Relaxed structures: CsRbLi2Se2

One point defect at a time was put into CsRbLi2Se2: Se vacancy (site 1 of 2); Se vacancy (site 2 of 2); Cs vacancy. The perfect cell has 48 atoms. Its lattice was held, and the atoms relaxed.

CsRbLi2Se2 (P4mm), relaxed in PBEsol:
{"group": "P4mm", "cell": {"a": 4.589, "c": 7.694}, "sites": [["Cs", "1a", 0, 0, 0.002], ["Li", "2c", 0, 0.5, 0.35], ["Rb", "1b", 0.5, 0.5, 0.6769], ["Se", "1a", 0, 0, 0.5257], ["Se", "1b", 0.5, 0.5, 0.1792]]}

A neutral Se vacancy (site 1 of 2) in CsRbLi2Se2 (P4mm), 48-atom cell, relaxed in r2SCAN:
{"group": "I4mm", "cell": {"a": 13.133, "c": 15.617}, "sites": [["Cs", "2a", 0, 0, 0.0001], ["Cs", "2a", 0, 0, 0.5044], ["Cs", "4b", 0, 0.5, 0.0002], ["Cs", "8c", 0.2491, 0.2491, 0.4991], ["Li", "8c", 0.1251, 0.1251, 0.6753], ["Li", "8c", 0.1294, 0.1294, 0.173], ["Li", "16e", 0.1245, 0.3749, 0.6752], ["Rb", "8d", 0, 0.2496, 0.8383], ["Rb", "8d", 0, 0.2523, 0.3391], ["Se", "2a", 0, 0, 0.7621], ["Se", "4b", 0, 0.5, 0.2622], ["Se", "8c", 0.2492, 0.2492, 0.762], ["Se", "8d", 0, 0.2491, 0.0915], ["Se", "8d", 0, 0.2507, 0.5914]]}

A neutral Se vacancy (site 1 of 2) in CsRbLi2Se2 (P4mm), 48-atom cell, relaxed in PBEsol:
{"group": "I4mm", "cell": {"a": 12.98, "c": 15.389}, "sites": [["Cs", "2a", 0, 0, 0.0005], ["Cs", "2a", 0, 0, 0.5049], ["Cs", "4b", 0, 0.5, 0.0012], ["Cs", "8c", 0.2493, 0.2493, 0.5002], ["Li", "8c", 0.1251, 0.1251, 0.6751], ["Li", "8c", 0.1288, 0.1288, 0.1732], ["Li", "16e", 0.1247, 0.3749, 0.6751], ["Rb", "8d", 0, 0.2496, 0.8383], ["Rb", "8d", 0, 0.2524, 0.3397], ["Se", "2a", 0, 0, 0.7625], ["Se", "4b", 0, 0.5, 0.2626], ["Se", "8c", 0.2494, 0.2494, 0.7626], ["Se", "8d", 0, 0.249, 0.0901], ["Se", "8d", 0, 0.2506, 0.59]]}

A neutral Se vacancy (site 2 of 2) in CsRbLi2Se2 (P4mm), 48-atom cell, relaxed in r2SCAN:
{"group": "I4mm", "cell": {"a": 13.133, "c": 15.617}, "sites": [["Cs", "8d", 0, 0.2505, 0.9995], ["Cs", "8d", 0, 0.2508, 0.5001], ["Li", "8c", 0.1255, 0.1255, 0.6742], ["Li", "8c", 0.1269, 0.1269, 0.1779], ["Li", "16e", 0.1249, 0.3751, 0.1751], ["Rb", "2a", 0, 0, 0.3421], ["Rb", "2a", 0, 0, 0.8323], ["Rb", "4b", 0, 0.5, 0.3379], ["Rb", "8c", 0.2492, 0.2492, 0.8391], ["Se", "2a", 0, 0, 0.5902], ["Se", "4b", 0, 0.5, 0.0917], ["Se", "8c", 0.2497, 0.2497, 0.091], ["Se", "8d", 0, 0.2488, 0.2621], ["Se", "8d", 0, 0.2503, 0.7615]]}

A neutral Se vacancy (site 2 of 2) in CsRbLi2Se2 (P4mm), 48-atom cell, relaxed in PBEsol:
{"group": "I4mm", "cell": {"a": 12.98, "c": 15.389}, "sites": [["Cs", "8d", 0, 0.2505, 0.0002], ["Cs", "8d", 0, 0.2507, 0.5011], ["Li", "8c", 0.1254, 0.1254, 0.6741], ["Li", "8c", 0.1262, 0.1262, 0.1775], ["Li", "16e", 0.1249, 0.3749, 0.175], ["Rb", "2a", 0, 0, 0.3427], ["Rb", "2a", 0, 0, 0.8328], ["Rb", "4b", 0, 0.5, 0.338], ["Rb", "8c", 0.2494, 0.2494, 0.839], ["Se", "2a", 0, 0, 0.5889], ["Se", "4b", 0, 0.5, 0.0903], ["Se", "8c", 0.2495, 0.2495, 0.0896], ["Se", "8d", 0, 0.2488, 0.2627], ["Se", "8d", 0, 0.2502, 0.762]]}

A neutral Cs vacancy in CsRbLi2Se2 (P4mm), 48-atom cell, relaxed in r2SCAN:
{"group": "I4mm", "cell": {"a": 13.133, "c": 15.617}, "sites": [["Cs", "2a", 0, 0, 0.5001], ["Cs", "4b", 0, 0.5, 0.4996], ["Cs", "8c", 0.2478, 0.2478, 0.0009], ["Li", "8c", 0.1178, 0.1178, 0.1659], ["Li", "8c", 0.1254, 0.1254, 0.6741], ["Li", "16e", 0.1233, 0.3742, 0.677], ["Rb", "8d", 0, 0.2397, 0.8463], ["Rb", "8d", 0, 0.2489, 0.3355], ["Se", "2a", 0, 0, 0.263], ["Se", "2a", 0, 0, 0.7552], ["Se", "4b", 0, 0.5, 0.2647], ["Se", "8c", 0.2487, 0.2487, 0.7621], ["Se", "8d", 0, 0.2504, 0.59], ["Se", "8d", 0, 0.2533, 0.0932]]}

A neutral Cs vacancy in CsRbLi2Se2 (P4mm), 48-atom cell, relaxed in PBEsol:
{"group": "I4mm", "cell": {"a": 12.98, "c": 15.389}, "sites": [["Cs", "2a", 0, 0, 0.5014], ["Cs", "4b", 0, 0.5, 0.0005], ["Cs", "8c", 0.2478, 0.2478, 0.0019], ["Li", "8c", 0.1184, 0.1184, 0.1667], ["Li", "8c", 0.1256, 0.1256, 0.6737], ["Li", "16e", 0.1232, 0.3745, 0.6768], ["Rb", "8d", 0, 0.2397, 0.8459], ["Rb", "8d", 0, 0.249, 0.3359], ["Se", "2a", 0, 0, 0.2643], ["Se", "2a", 0, 0, 0.7549], ["Se", "4b", 0, 0.5, 0.2654], ["Se", "8c", 0.2491, 0.2491, 0.7623], ["Se", "8d", 0, 0.2505, 0.5888], ["Se", "8d", 0, 0.2534, 0.0918]]}
